Relaxed structures: CaMg5Se6

Biaxial strain was applied to CaMg5Se6 in the (100) plane. Positive strain is tensile. Indices refer to the conventional cell of the ordered crystal (C2/m). On the cubic axes of the simpler crystal in which Mg and Ca aren't told apart, (100) is of the type {111}. The atoms and the rest of the lattice relaxed, so that the only stress is the imposed one.

CaMg5Se6 (C2/m), relaxed in HSE06 (VASP):
{"group": "C2/m", "cell": {"a": 6.789, "b": 11.767, "c": 6.785, "beta": 109.45}, "sites": [["Ca", "2a", 0, 0, 0], ["Mg", "2d", 0, 0.5, 0.5], ["Mg", "4g", 0, 0.3321, 0], ["Mg", "4h", 0, 0.166, 0.5], ["Se", "4i", 0.2405, 0.5, 0.2607], ["Se", "8j", 0.2403, 0.3265, 0.7444]]}

CaMg5Se6 (C2/m), relaxed in PBEsol (VASP):
{"group": "C2/m", "cell": {"a": 6.766, "b": 11.725, "c": 6.763, "beta": 109.46}, "sites": [["Ca", "2a", 0, 0, 0], ["Mg", "2d", 0, 0.5, 0.5], ["Mg", "4g", 0, 0.3322, 0], ["Mg", "4h", 0, 0.1654, 0.5], ["Se", "4i", 0.2408, 0.5, 0.2593], ["Se", "8j", 0.241, 0.327, 0.7443]]}

CaMg5Se6 (C2/m), relaxed in r2SCAN-L (VASP):
{"group": "C2/m", "cell": {"a": 6.771, "b": 11.746, "c": 6.772, "beta": 109.42}, "sites": [["Ca", "2a", 0, 0, 0], ["Mg", "2d", 0, 0.5, 0.5], ["Mg", "4g", 0, 0.3324, 0], ["Mg", "4h", 0, 0.1661, 0.5], ["Se", "4i", 0.2408, 0.5, 0.2605], ["Se", "8j", 0.2407, 0.3268, 0.7446]]}

CaMg5Se6 (C2/m), relaxed in WC (SIESTA):
{"group": "C2/m", "cell": {"a": 6.809, "b": 11.799, "c": 6.806, "beta": 109.46}, "sites": [["Ca", "2a", 0, 0, 0], ["Mg", "2d", 0, 0.5, 0.5], ["Mg", "4g", 0, 0.3325, 0], ["Mg", "4h", 0, 0.1655, 0.5], ["Se", "4i", 0.2416, 0.5, 0.2584], ["Se", "8j", 0.2419, 0.3277, 0.7447]]}

CaMg5Se6 (C2/m), -0.8% biaxial strain in the (100) plane, relaxed in HSE06 (VASP):
{"group": "C2/m", "cell": {"a": 6.813, "b": 11.673, "c": 6.731, "beta": 109.23}, "sites": [["Ca", "2a", 0, 0, 0], ["Mg", "2d", 0, 0.5, 0.5], ["Mg", "4g", 0, 0.3324, 0], ["Mg", "4h", 0, 0.1659, 0.5], ["Se", "4i", 0.2405, 0.5, 0.2605], ["Se", "8j", 0.2401, 0.3266, 0.7443]]}

CaMg5Se6 (C2/m), -0.8% biaxial strain in the (100) plane, relaxed in PBEsol (VASP):
{"group": "C2/m", "cell": {"a": 6.791, "b": 11.631, "c": 6.709, "beta": 109.23}, "sites": [["Ca", "2a", 0, 0, 0], ["Mg", "2d", 0, 0.5, 0.5], ["Mg", "4g", 0, 0.3324, 0], ["Mg", "4h", 0, 0.1653, 0.5], ["Se", "4i", 0.2407, 0.5, 0.2591], ["Se", "8j", 0.2408, 0.3271, 0.7442]]}

CaMg5Se6 (C2/m), -0.8% biaxial strain in the (100) plane, relaxed in r2SCAN (VASP):
{"group": "C2/m", "cell": {"a": 6.819, "b": 11.687, "c": 6.739, "beta": 109.23}, "sites": [["Ca", "2a", 0, 0, 0], ["Mg", "2d", 0, 0.5, 0.5], ["Mg", "4g", 0, 0.3324, 0], ["Mg", "4h", 0, 0.166, 0.5], ["Se", "4i", 0.2408, 0.5, 0.2602], ["Se", "8j", 0.2404, 0.3268, 0.7444]]}

CaMg5Se6 (C2/m), -0.8% biaxial strain in the (100) plane, relaxed in r2SCAN-L (VASP):
{"group": "C2/m", "cell": {"a": 6.795, "b": 11.652, "c": 6.717, "beta": 109.21}, "sites": [["Ca", "2a", 0, 0, 0], ["Mg", "2d", 0, 0.5, 0.5], ["Mg", "4g", 0, 0.3324, 0], ["Mg", "4h", 0, 0.1659, 0.5], ["Se", "4i", 0.2407, 0.5, 0.2601], ["Se", "8j", 0.2404, 0.3268, 0.7444]]}

CaMg5Se6 (C2/m), -0.8% biaxial strain in the (100) plane, relaxed in WC (SIESTA):
{"group": "C2/m", "cell": {"a": 6.835, "b": 11.705, "c": 6.752, "beta": 109.23}, "sites": [["Ca", "2a", 0, 0, 0], ["Mg", "2d", 0, 0.5, 0.5], ["Mg", "4g", 0, 0.3326, 0], ["Mg", "4h", 0, 0.1654, 0.5], ["Se", "4i", 0.2416, 0.5, 0.2583], ["Se", "8j", 0.2417, 0.3277, 0.7446]]}

CaMg5Se6 (C2/m), +0.8% biaxial strain in the (100) plane, relaxed in HSE06 (VASP):
{"group": "C2/m", "cell": {"a": 6.766, "b": 11.862, "c": 6.839, "beta": 109.67}, "sites": [["Ca", "2a", 0, 0, 0], ["Mg", "2d", 0, 0.5, 0.5], ["Mg", "4g", 0, 0.3319, 0], ["Mg", "4h", 0, 0.1661, 0.5], ["Se", "4i", 0.2406, 0.5, 0.261], ["Se", "8j", 0.2405, 0.3265, 0.7445]]}

CaMg5Se6 (C2/m), +0.8% biaxial strain in the (100) plane, relaxed in PBEsol (VASP):
{"group": "C2/m", "cell": {"a": 6.74, "b": 11.818, "c": 6.817, "beta": 109.69}, "sites": [["Ca", "2a", 0, 0, 0], ["Mg", "2d", 0, 0.5, 0.5], ["Mg", "4g", 0, 0.332, 0], ["Mg", "4h", 0, 0.1655, 0.5], ["Se", "4i", 0.2408, 0.5, 0.2596], ["Se", "8j", 0.2412, 0.327, 0.7444]]}

CaMg5Se6 (C2/m), +0.8% biaxial strain in the (100) plane, relaxed in r2SCAN (VASP):
{"group": "C2/m", "cell": {"a": 6.775, "b": 11.876, "c": 6.848, "beta": 109.67}, "sites": [["Ca", "2a", 0, 0, 0], ["Mg", "2d", 0, 0.5, 0.5], ["Mg", "4g", 0, 0.332, 0], ["Mg", "4h", 0, 0.1662, 0.5], ["Se", "4i", 0.2408, 0.5, 0.2607], ["Se", "8j", 0.2409, 0.3267, 0.7447]]}

CaMg5Se6 (C2/m), +0.8% biaxial strain in the (100) plane, relaxed in r2SCAN-L (VASP):
{"group": "C2/m", "cell": {"a": 6.747, "b": 11.84, "c": 6.826, "beta": 109.64}, "sites": [["Ca", "2a", 0, 0, 0], ["Mg", "2d", 0, 0.5, 0.5], ["Mg", "4g", 0, 0.3323, 0], ["Mg", "4h", 0, 0.1664, 0.5], ["Se", "4i", 0.2409, 0.5, 0.2607], ["Se", "8j", 0.241, 0.3267, 0.7447]]}

CaMg5Se6 (C2/m), +0.8% biaxial strain in the (100) plane, relaxed in WC (SIESTA):
{"group": "C2/m", "cell": {"a": 6.783, "b": 11.894, "c": 6.861, "beta": 109.7}, "sites": [["Ca", "2a", 0, 0, 0], ["Mg", "2d", 0, 0.5, 0.5], ["Mg", "4g", 0, 0.3324, 0], ["Mg", "4h", 0, 0.1657, 0.5], ["Se", "4i", 0.2417, 0.5, 0.2586], ["Se", "8j", 0.242, 0.3276, 0.7448]]}

CaMg5Se6 (C2/m), +1.6% biaxial strain in the (100) plane, relaxed in HSE06 (VASP):
{"group": "C2/m", "cell": {"a": 6.743, "b": 11.956, "c": 6.894, "beta": 109.9}, "sites": [["Ca", "2a", 0, 0, 0], ["Mg", "2d", 0, 0.5, 0.5], ["Mg", "4g", 0, 0.3316, 0], ["Mg", "4h", 0, 0.1662, 0.5], ["Se", "4i", 0.2405, 0.5, 0.2613], ["Se", "8j", 0.2408, 0.3264, 0.7447]]}

CaMg5Se6 (C2/m), +1.6% biaxial strain in the (100) plane, relaxed in PBEsol (VASP):
{"group": "C2/m", "cell": {"a": 6.715, "b": 11.912, "c": 6.872, "beta": 109.92}, "sites": [["Ca", "2a", 0, 0, 0], ["Mg", "2d", 0, 0.5, 0.5], ["Mg", "4g", 0, 0.3318, 0], ["Mg", "4h", 0, 0.1656, 0.5], ["Se", "4i", 0.2408, 0.5, 0.2598], ["Se", "8j", 0.2414, 0.3269, 0.7445]]}

CaMg5Se6 (C2/m), +1.6% biaxial strain in the (100) plane, relaxed in r2SCAN (VASP):
{"group": "C2/m", "cell": {"a": 6.753, "b": 11.97, "c": 6.902, "beta": 109.89}, "sites": [["Ca", "2a", 0, 0, 0], ["Mg", "2d", 0, 0.5, 0.5], ["Mg", "4g", 0, 0.3317, 0], ["Mg", "4h", 0, 0.1664, 0.5], ["Se", "4i", 0.2408, 0.5, 0.2609], ["Se", "8j", 0.2411, 0.3266, 0.7448]]}

CaMg5Se6 (C2/m), +1.6% biaxial strain in the (100) plane, relaxed in r2SCAN-L (VASP):
{"group": "C2/m", "cell": {"a": 6.724, "b": 11.934, "c": 6.88, "beta": 109.86}, "sites": [["Ca", "2a", 0, 0, 0], ["Mg", "2d", 0, 0.5, 0.5], ["Mg", "4g", 0, 0.3322, 0], ["Mg", "4h", 0, 0.1665, 0.5], ["Se", "4i", 0.2409, 0.5, 0.261], ["Se", "8j", 0.2412, 0.3266, 0.7448]]}

CaMg5Se6 (C2/m), +1.6% biaxial strain in the (100) plane, relaxed in WC (SIESTA):
{"group": "C2/m", "cell": {"a": 6.757, "b": 11.988, "c": 6.915, "beta": 109.94}, "sites": [["Ca", "2a", 0, 0, 0], ["Mg", "2d", 0, 0.5, 0.5], ["Mg", "4g", 0, 0.3322, 0], ["Mg", "4h", 0, 0.1658, 0.5], ["Se", "4i", 0.2418, 0.5, 0.2589], ["Se", "8j", 0.2422, 0.3276, 0.745]]}

CaMg5Se6 (C2/m), +1.6% biaxial strain in the (100) plane, other dimensions held, relaxed in HSE06 (VASP):
{"group": "C2/m", "cell": {"a": 6.801, "b": 11.956, "c": 6.894, "beta": 109.74}, "sites": [["Ca", "2a", 0, 0, 0], ["Mg", "2d", 0, 0.5, 0.5], ["Mg", "4g", 0, 0.3318, 0], ["Mg", "4h", 0, 0.1665, 0.5], ["Se", "4i", 0.2407, 0.5, 0.2614], ["Se", "8j", 0.2405, 0.3264, 0.7448]]}

CaMg5Se6 (C2/m), +1.6% biaxial strain in the (100) plane, other dimensions held, relaxed in PBEsol (VASP):
{"group": "C2/m", "cell": {"a": 6.778, "b": 11.912, "c": 6.872, "beta": 109.74}, "sites": [["Ca", "2a", 0, 0, 0], ["Mg", "2d", 0, 0.5, 0.5], ["Mg", "4g", 0, 0.332, 0], ["Mg", "4h", 0, 0.1659, 0.5], ["Se", "4i", 0.241, 0.5, 0.26], ["Se", "8j", 0.2412, 0.3269, 0.7446]]}

CaMg5Se6 (C2/m), +1.6% biaxial strain in the (100) plane, other dimensions held, relaxed in r2SCAN (VASP):
{"group": "C2/m", "cell": {"a": 6.81, "b": 11.97, "c": 6.902, "beta": 109.74}, "sites": [["Ca", "2a", 0, 0, 0], ["Mg", "2d", 0, 0.5, 0.5], ["Mg", "4g", 0, 0.3319, 0], ["Mg", "4h", 0, 0.1667, 0.5], ["Se", "4i", 0.2409, 0.5, 0.261], ["Se", "8j", 0.2409, 0.3266, 0.7449]]}

CaMg5Se6 (C2/m), +1.6% biaxial strain in the (100) plane, other dimensions held, relaxed in r2SCAN-L (VASP):
{"group": "C2/m", "cell": {"a": 6.783, "b": 11.934, "c": 6.88, "beta": 109.71}, "sites": [["Ca", "2a", 0, 0, 0], ["Mg", "2d", 0, 0.5, 0.5], ["Mg", "4g", 0, 0.3323, 0], ["Mg", "4h", 0, 0.1667, 0.5], ["Se", "4i", 0.241, 0.5, 0.2611], ["Se", "8j", 0.241, 0.3266, 0.745]]}

CaMg5Se6 (C2/m), +1.6% biaxial strain in the (100) plane, other dimensions held, relaxed in WC (SIESTA):
{"group": "C2/m", "cell": {"a": 6.821, "b": 11.988, "c": 6.915, "beta": 109.75}, "sites": [["Ca", "2a", 0, 0, 0], ["Mg", "2d", 0, 0.5, 0.5], ["Mg", "4g", 0, 0.3323, 0], ["Mg", "4h", 0, 0.166, 0.5], ["Se", "4i", 0.2419, 0.5, 0.2591], ["Se", "8j", 0.242, 0.3276, 0.7451]]}
